Crystal record: Rb2ScInI2Br4 (P-1)

This crystal was modelled from Rb2ScInI6 (R3) by replacing 66.7% of the I by Br in an ordered pattern.

The geometry is from r2SCAN (our DFT code, 500 eV cutoff) under symmetry constraints. Single-point runs followed with the hybrid HSE06 (our DFT code). Values from PBEsol (our DFT code) follow a separate relaxation.

Computing times, on virtual CPUs of a shared AMD EPYC server
Method | k-points | One run
r2SCAN (our DFT code) | 4×4×4 | 1.9 min on 1 CPU
PBEsol (our DFT code) | 4×4×4 | 70 s on 1 CPU
r2SCAN+D3(BJ)-ATM+SOC (our DFT code) | 4×4×4 | 84 s on 4 CPUs
mTASK (VASP) | 4×4×4 | not given
HSE06 (our DFT code) | 2×2×2 | 51 s on 1 CPU
DD-RSH-CAM+SOC (our DFT code) | 2×2×2 | 4.7 min on 2 CPUs
One run is the wall time to compute the 10-atom cell from scratch, at fixed geometry with those k-points, plus any analysis of its bands, orbitals and charges, which differs between methods. One run of DD-RSH-CAM+SOC (our DFT code) leaves out the run for its permittivity.

Spin-orbit coupling is left out of the properties listed below, though the crystal holds I. The formation energy's elemental references include the Br2 molecule and the I2 molecule.

The crystal is triclinic (P-1). Its primitive cell in POSCAR format:
Rb2ScInI2Br4
1.0
0.3202 -6.6954 5.3777
-4.1042 -6.1678 -2.2688
4.1835 -6.3435 -1.94
Sc Rb In Br I
1 2 1 4 2
Direct
0.721 0.721 0.721
0.9201 0.9897 0.9687
0.522 0.4523 0.4734
0.221 0.221 0.221
0.5406 0.8565 0.0435
0.8786 0.0209 0.5095
0.5635 0.4211 0.9326
0.9015 0.5856 0.3986
0.03 0.4801 0.8587
0.4121 0.9619 0.5834

Property | Method and value
Band gap (eV) | r2SCAN gives 2.35, HSE06 gives 3.06, PBEsol gives 1.93
Formation energy (eV/atom) | r2SCAN gives −1.752, PBEsol gives −1.568
Volume per atom (Å³) | r2SCAN gives 39.48, PBEsol gives 37.84
Mean static permittivity | r2SCAN gives 13.4, PBEsol gives 12.7

In r2SCAN the gap is nearly direct; the valence edge is mainly In s, I p and Br p; the conduction edge is mainly Sc d. The hybrid DD-RSH-CAM+SOC in our DFT code disagrees on the band gap, giving 4.14 eV.

At 0 K, r2SCAN finds no imaginary vibration at the zone centre, though the machine-learned potential PET-OMAD-S finds a vibration that is very soft or unstable. Its r2SCAN energy of mixing from Rb2ScInI6 and Rb2ScInBr6 in the R-3 structure is −6 meV/atom.